Relaxed structures: Ni2GeSi

Films of Ni2GeSi with (001) faces were cut to different thicknesses. Each has the bulk's composition, and bare surfaces. Indices refer to the conventional cell of the ordered crystal (P21/m). The in-plane lattice was held at the bulk's, and all atoms relaxed.

Ni2GeSi (P21/m), relaxed in r2SCAN (VASP):
{"group": "P2_1/m", "cell": {"a": 5.229, "b": 3.368, "c": 5.726, "beta": 90.03}, "sites": [["Ge", "2e", 0.188, 0.75, 0.5873], ["Ni", "2e", 0.0106, 0.75, 0.1806], ["Ni", "2e", 0.4989, 0.25, 0.7022], ["Si", "2e", 0.3163, 0.25, 0.0783]]}

The (001) surface of Ni2GeSi (P21/m), 5.7 Å film, relaxed in r2SCAN (VASP):
8
Lattice="3.3673 0 0 0 5.2289 0 0 0 17.6315" pbc="T T F"
Ge 0.842 0.891 6.545
Ni 2.525 2.463 7.281
Ni 2.525 5.151 7.844
Si 0.842 3.62 8.222
Si 2.525 1.592 9.409
Ni 0.842 0.061 9.788
Ni 0.842 2.749 10.35
Ge 2.525 4.322 11.086

The (001) surface of Ni2GeSi (P21/m), 11.3 Å film, relaxed in r2SCAN (VASP):
16
Lattice="3.3673 0 0 0 5.2289 0 0 0 23.2907" pbc="T T F"
Ge 0.842 0.946 6.464
Ni 2.525 2.531 7.175
Ni 2.525 5.163 7.767
Si 0.842 3.585 8.252
Si 2.525 1.624 9.243
Ni 0.842 0.037 9.827
Ni 0.842 2.608 10.476
Ge 2.525 4.226 11.142
Ge 0.842 0.978 12.149
Ni 2.525 2.596 12.814
Ni 2.525 5.167 13.464
Si 0.842 3.58 14.048
Si 2.525 1.619 15.039
Ni 0.842 0.041 15.524
Ni 0.842 2.673 16.116
Ge 2.525 4.258 16.827

The (001) surface of Ni2GeSi (P21/m), 17.0 Å film, relaxed in r2SCAN (VASP):
24
Lattice="3.3673 0 0 0 5.2289 0 0 0 28.9499" pbc="T T F"
Ge 0.842 0.944 6.431
Ni 2.525 2.533 7.148
Ni 2.525 5.168 7.739
Si 0.842 3.588 8.219
Si 2.525 1.631 9.21
Ni 0.842 0.041 9.793
Ni 0.842 2.612 10.452
Ge 2.525 4.231 11.104
Ge 0.842 0.973 12.108
Ni 2.525 2.599 12.774
Ni 2.525 5.155 13.436
Si 0.842 3.56 14.027
Si 2.525 1.636 14.923
Ni 0.842 0.04 15.514
Ni 0.842 2.596 16.176
Ge 2.525 4.222 16.842
Ge 0.842 0.965 17.846
Ni 2.525 2.583 18.498
Ni 2.525 5.154 19.157
Si 0.842 3.564 19.74
Si 2.525 1.607 20.73
Ni 0.842 0.028 21.211
Ni 0.842 2.662 21.801
Ge 2.525 4.251 22.519
